Relaxed structures: LiNO3

In LiNO3, one O atom in 18 was replaced by F or Cl. All runs used one cell of 30 atoms, in which the atoms and the lattice relaxed.

LiNO3 (C2/c), relaxed in r2SCAN (VASP):
{"group": "C2/c", "cell": {"a": 8.077, "b": 4.667, "c": 5.635, "beta": 118.52}, "sites": [["Li", "4d", 0.25, 0.25, 0.5], ["N", "4e", 0, 0.2501, 0.75], ["O", "4e", 0, 0.0195, 0.25], ["O", "8f", 0.1349, 0.3849, 0.75]]}

LiNO3 (started in C2/c), relaxed in PBEsol (VASP) (doubtful: it relaxed to a cell whose proportions differ from the given one's by over 8%):
{"group": "R-3c", "cell": {"a": 4.689, "c": 14.885}, "sites": [["Li", "6b", 0, 0, 0], ["N", "6a", 0, 0, 0.25], ["O", "18e", 0, 0.2688, 0.75]]}

F substituting for O in LiNO3 (C2/c), 1 in 18, spin-polarized, relaxed in r2SCAN (VASP):
30
Lattice="-0.0245 -2.6948 4.9893 -0.0251 5.3551 4.9706 -7.1293 -4.0242 0.045" pbc="T T T"
O -1.765 0.252 1.231
O -6.033 -2.694 1.278
N -4.782 -2.687 1.27
O -4.151 -1.591 1.259
Li -2.344 -1.312 2.434
O -3.149 -2.971 3.702
O -0.641 -1.102 3.733
N -4.677 -0.012 3.745
O -3.414 -0.018 3.735
O -0.647 1.078 3.726
N -7.144 -4.034 3.777
O -5.883 -4.03 3.784
O -5.308 -1.098 3.783
Li -2.369 1.293 5.043
Li -4.902 -2.628 5.139
O -6.564 -2.442 6.229
O -3.681 -1.356 6.232
N -2.416 -1.356 6.232
O -1.791 -0.266 6.244
O -4.161 1.584 6.244
O -1.316 2.678 6.211
N -0.061 2.673 6.211
O -6.553 -0.266 6.284
Li -4.854 -0.054 7.372
Li -0.047 0.064 7.552
O -5.32 -1.613 8.708
O -3.126 0.193 8.695
F -0.757 1.341 8.669
N -2.733 1.302 9.009
Li -7.154 -1.462 9.876

F substituting for O in LiNO3 (C2/c), 1 in 18, spin-polarized, relaxed in PBEsol (VASP) (doubtful: it relaxed to a cell whose proportions differ from the given one's by over 8%):
30
Lattice="-0.0207 -2.7138 5.009 -0.0219 5.3792 4.9828 -7.1611 -4.0453 0.0436" pbc="T T T"
O -1.775 0.26 1.239
O -6.057 -2.708 1.281
N -4.803 -2.7 1.273
O -4.173 -1.602 1.255
Li -2.356 -1.313 2.42
Li -0.017 2.768 2.567
O -3.15 -3.005 3.717
O -0.644 -1.106 3.744
O -3.43 -0.026 3.745
N -0.016 -0.014 3.745
O -0.647 1.077 3.739
O -5.913 -4.057 3.795
O -5.328 -1.104 3.79
N -4.694 -0.017 3.756
Li -4.926 -2.648 5.138
Li -2.377 1.286 5.058
O -6.589 -2.454 6.243
O -1.313 2.685 6.232
N -0.057 2.683 6.231
O -3.693 -1.369 6.252
N -2.427 -1.366 6.253
O -6.582 -0.274 6.306
O -1.802 -0.275 6.261
O -4.178 1.594 6.268
Li -4.878 -0.053 7.402
O -5.333 -1.635 8.742
O -3.115 0.181 8.729
F -0.757 1.342 8.701
N -2.717 1.295 9.04
Li -7.181 -1.467 9.912

Cl substituting for O in LiNO3 (C2/c), 1 in 18, spin-polarized, relaxed in r2SCAN (VASP):
30
Lattice="-0.1111 -2.6844 5.1325 -0.1231 5.5118 5.2086 -7.2782 -4.0882 0.1246" pbc="T T T"
Li -0.073 0.161 0.354
N -4.876 -2.724 1.409
O -4.248 -1.637 1.42
O -1.87 0.292 1.361
O -6.142 -2.71 1.472
Li -7.185 -1.436 2.632
Li -2.443 -1.321 2.61
O -0.74 1.173 3.804
O -3.544 -3.042 3.935
O -5.446 -1.064 3.945
N -4.794 0.015 3.901
O -3.527 -0.02 3.937
N -0.117 0.079 3.922
O -0.759 -1.002 4.003
O -6.14 -4.017 4.08
Li -2.487 1.385 5.155
Li -5.097 -2.562 5.292
O -6.796 -2.336 6.426
O -1.418 2.819 6.391
N -0.165 2.826 6.432
O -3.864 -1.289 6.515
N -2.605 -1.292 6.497
O -1.962 -0.213 6.482
O -4.392 1.693 6.549
O -6.826 -0.174 6.736
Li -5.056 -0.002 7.724
O -5.502 -1.577 8.957
Cl -0.979 1.58 8.999
O -3.528 0.285 9.107
N -3.107 1.406 9.418

Cl substituting for O in LiNO3 (C2/c), 1 in 18, spin-polarized, relaxed in PBEsol (VASP) (doubtful: it relaxed to a cell whose proportions differ from the given one's by over 8%):
30
Lattice="-0.1191 -2.6709 5.1521 -0.1651 5.557 5.266 -7.2921 -4.0732 0.1331" pbc="T T T"
Li -0.105 0.158 0.411
N -4.899 -2.711 1.421
O -4.266 -1.624 1.425
O -1.89 0.308 1.388
O -6.164 -2.696 1.522
Li -7.194 -1.394 2.699
Li -2.46 -1.299 2.671
O -0.768 1.203 3.834
O -3.541 -3.02 3.919
N -4.822 0.046 3.919
O -5.473 -1.037 3.966
O -0.788 -0.974 4.049
O -3.553 0.013 3.977
N -0.144 0.11 3.976
O -6.182 -3.971 4.175
Li -2.529 1.44 5.199
Li -5.14 -2.54 5.335
O -1.458 2.863 6.449
O -6.848 -2.278 6.481
O -3.894 -1.262 6.544
N -2.632 -1.262 6.535
O -1.992 -0.18 6.522
N -0.205 2.868 6.488
O -4.459 1.749 6.592
O -6.879 -0.114 6.807
Li -5.071 0.023 7.722
O -5.541 -1.535 8.968
Cl -1 1.647 9.075
O -3.567 0.35 9.158
N -3.145 1.473 9.469
